Relaxed structures: Al3Ni2

One point defect at a time was put into Al3Ni2: Ni-on-Al antisite (6-fold site); Ni vacancy. The perfect cell has 30 atoms. Its lattice was held, and the atoms relaxed.

A neutral Ni-on-Al antisite (6-fold site) in Al3Ni2 (P-3m1), 30-atom cell, relaxed in PBE (VASP):
{"group": "P-31m", "cell": {"a": 7.001, "c": 9.812}, "sites": [["Al", "1b", 0, 0, 0.5], ["Al", "2c", "1/3", "2/3", 0], ["Al", "2d", "1/3", "2/3", 0.5], ["Al", "6k", 0, 0.3191, 0.8267], ["Al", "6k", 0, 0.3399, 0.3234], ["Ni", "1a", 0, 0, 0], ["Ni", "6k", 0, 0.3321, 0.5738], ["Ni", "6k", 0, 0.3364, 0.074]]}
